Relaxed structures: Cu2AlGaO4

Biaxial strain was applied to Cu2AlGaO4 in the (10-10) plane. Positive strain is tensile. The atoms and the rest of the lattice relaxed, so that the only stress is the imposed one.

Cu2AlGaO4 (P-3m1), -0.8% biaxial strain in the (10-10) plane, relaxed in PBE (VASP):
{"group": "C2/m", "cell": {"a": 5.139, "b": 2.927, "c": 11.411, "beta": 90.01}, "sites": [["Al", "2a", 0, 0, 0], ["Cu", "4i", 0.1661, 0.5, 0.2461], ["Ga", "2c", 0, 0, 0.5], ["O", "4i", 0.1663, 0.5, 0.0825], ["O", "4i", 0.167, 0.5, 0.4093]]}

Cu2AlGaO4 (P-3m1), -1.6% biaxial strain in the (10-10) plane, relaxed in PBE (VASP):
{"group": "C2/m", "cell": {"a": 5.168, "b": 2.903, "c": 11.319, "beta": 90.02}, "sites": [["Al", "2a", 0, 0, 0], ["Cu", "4i", 0.1658, 0.5, 0.2461], ["Ga", "2c", 0, 0, 0.5], ["O", "4i", 0.1659, 0.5, 0.0824], ["O", "4i", 0.1674, 0.5, 0.4094]]}

Cu2AlGaO4 (P-3m1), -2.4% biaxial strain in the (10-10) plane, relaxed in PBE (VASP):
{"group": "C2/m", "cell": {"a": 5.199, "b": 2.88, "c": 11.227, "beta": 90.04}, "sites": [["Al", "2a", 0, 0, 0], ["Cu", "4i", 0.1654, 0.5, 0.2461], ["Ga", "2c", 0, 0, 0.5], ["O", "4i", 0.1656, 0.5, 0.0823], ["O", "4i", 0.1678, 0.5, 0.4096]]}

Cu2AlGaO4 (P-3m1), -2.4% biaxial strain in the (10-10) plane, other dimensions held, relaxed in PBE (VASP):
{"group": "C2/m", "cell": {"a": 5.111, "b": 2.88, "c": 11.227, "beta": 90.0}, "sites": [["Al", "2a", 0, 0, 0], ["Cu", "4i", 0.1659, 0.5, 0.754], ["Ga", "2c", 0, 0, 0.5], ["O", "4i", 0.1663, 0.5, 0.9174], ["O", "4i", 0.1677, 0.5, 0.5909]]}
